Relaxed structures: Si4GeC

In Si4GeC, one Si atom in 24 (site 7 of 8) was replaced by Mg, Ga or Sb. All runs used one cell of 36 atoms, in which the atoms and the lattice relaxed.

Si4GeC (Pm), relaxed in PBEsol (VASP):
{"group": "Pm", "cell": {"a": 7.467, "b": 3.192, "c": 8.396, "beta": 104.53}, "sites": [["C", "1a", 0.7553, 0, 0.8083], ["C", "1a", 0.9422, 0, 0.761], ["Ge", "1a", 0.8913, 0, 0.5097], ["Ge", "1b", 0.6083, 0.5, 0.6999], ["Si", "1a", 0.1609, 0, 0.41], ["Si", "1a", 0.5254, 0, 0.1784], ["Si", "1a", 0.7864, 0, 0.0445], ["Si", "1b", 0.0332, 0.5, 0.1865], ["Si", "1b", 0.0913, 0.5, 0.8042], ["Si", "1b", 0.2822, 0.5, 0.6234], ["Si", "1b", 0.2865, 0.5, 0.0646], ["Si", "1b", 0.6372, 0.5, 0.4096]]}

Mg substituting for Si (site 7 of 8) in Si4GeC (Pm), 1 in 24, relaxed in PBEsol (VASP):
36
Lattice="-7.452 0.0002 -0.8496 -1.2942 0 -8.3678 0.0003 -9.6406 -0.0001" pbc="T T T"
Si -7.145 -6.408 -8.688
Si -7.145 -3.23 -8.695
Mg -6.907 -0.003 -8.568
Si -3.386 -7.998 -8.125
Si -3.39 -1.641 -8.133
Si -3.307 -4.819 -8.046
Si -5.04 -6.409 -7.385
Si -5.041 -3.23 -7.388
Si -4.723 0.001 -7.036
Si -1.465 -7.719 -6.853
Si -1.466 -1.922 -6.864
Si -1.252 -4.817 -6.772
Si -5.608 -4.823 -5.477
Si -5.404 -1.696 -5.453
Si -1.671 -0.005 -5.481
Si -5.401 -7.944 -5.449
Ge -7.164 -9.639 -4.958
Si -2.049 -6.588 -4.861
Ge -7.289 -6.48 -4.871
Ge -7.287 -3.164 -4.876
Si -2.041 -3.075 -4.879
Si -2.64 -4.823 -3.406
Si -2.599 -1.242 -3.369
Si -2.602 -8.402 -3.349
Ge -4.922 -8.038 -3.005
Ge -4.974 -4.821 -3.048
Ge -4.92 -1.603 -3.011
C -7.303 0 -2.86
C -7.355 -6.445 -2.828
C -7.355 -3.196 -2.833
C -5.877 -0.001 -2.387
C -5.913 -6.427 -2.259
C -5.912 -3.213 -2.265
Si -0.921 -8.074 -1.752
Si -0.923 -1.568 -1.761
Si -0.951 -4.821 -1.745

Ga substituting for Si (site 7 of 8) in Si4GeC (Pm), 1 in 24, relaxed in PBEsol (VASP):
36
Lattice="-7.4109 0 -0.86 -1.2965 0 -8.3826 0 -9.6018 0" pbc="T T T"
Si -7.121 -6.445 -8.703
Si -7.121 -3.156 -8.703
Ga -6.986 0 -8.707
Si -3.328 -8.011 -8.075
Si -3.351 -4.801 -8.073
Si -3.328 -1.591 -8.075
Si -5.011 -6.415 -7.388
Si -5.011 -3.187 -7.388
Si -4.937 0 -7.308
Si -1.295 -4.801 -6.862
Si -1.35 -8.045 -6.802
Si -1.35 -1.557 -6.802
Si -5.451 -7.982 -5.492
Si -5.454 -4.801 -5.488
Si -5.451 -1.62 -5.492
Si -1.93 -6.4 -5.059
Si -1.93 -3.202 -5.059
Si -1.971 0 -5.016
Ge -7.225 -6.394 -4.864
Ge -7.225 -3.208 -4.864
Ge -7.223 0 -4.909
Si -2.572 -7.976 -3.369
Si -2.566 -4.801 -3.389
Si -2.572 -1.625 -3.369
Ge -4.895 -7.997 -3.058
Ge -4.895 -1.605 -3.058
Ge -4.896 -4.801 -3.024
C -7.287 0 -2.86
C -7.299 -6.401 -2.816
C -7.299 -3.2 -2.816
C -5.841 0 -2.357
C -5.856 -6.407 -2.267
C -5.856 -3.195 -2.267
Si -0.928 -8.009 -1.722
Si -0.941 -4.801 -1.718
Si -0.928 -1.593 -1.722

Sb substituting for Si (site 7 of 8) in Si4GeC (Pm), 1 in 24, relaxed in PBEsol (VASP):
36
Lattice="-7.4615 0 -0.9058 -1.35 0 -8.4442 0 -9.5141 0" pbc="T T T"
Si -7.191 -6.048 -8.856
Si -7.191 -3.467 -8.856
Sb -6.893 0 -8.768
Si -3.342 -8.194 -8.159
Si -3.342 -1.32 -8.159
Si -3.604 -4.757 -8.108
Si -5.071 -6.575 -7.698
Si -5.071 -2.939 -7.698
Si -1.304 -7.681 -7.007
Si -1.304 -1.833 -7.007
Si -1.747 -4.757 -6.658
Si -4 0 -6.201
Si -5.476 -7.679 -5.569
Si -5.574 -4.757 -5.614
Si -5.476 -1.835 -5.569
Si -1.755 0 -5.384
Ge -7.113 0 -5.122
Si -2.123 -6.501 -4.954
Si -2.123 -3.014 -4.954
Ge -7.411 -6.233 -4.929
Ge -7.411 -3.281 -4.929
Si -2.688 -4.757 -3.402
Si -2.652 -8.25 -3.348
Si -2.652 -1.264 -3.348
Ge -5.042 -4.757 -3.175
Ge -4.985 -7.867 -3.121
Ge -4.985 -1.647 -3.121
C -7.342 0 -3.049
C -7.442 -6.336 -2.877
C -7.442 -3.178 -2.877
C -5.926 0 -2.54
C -5.995 -6.316 -2.33
C -5.995 -3.199 -2.33
Si -0.95 -7.976 -1.787
Si -0.95 -1.538 -1.787
Si -1.063 -4.757 -1.676
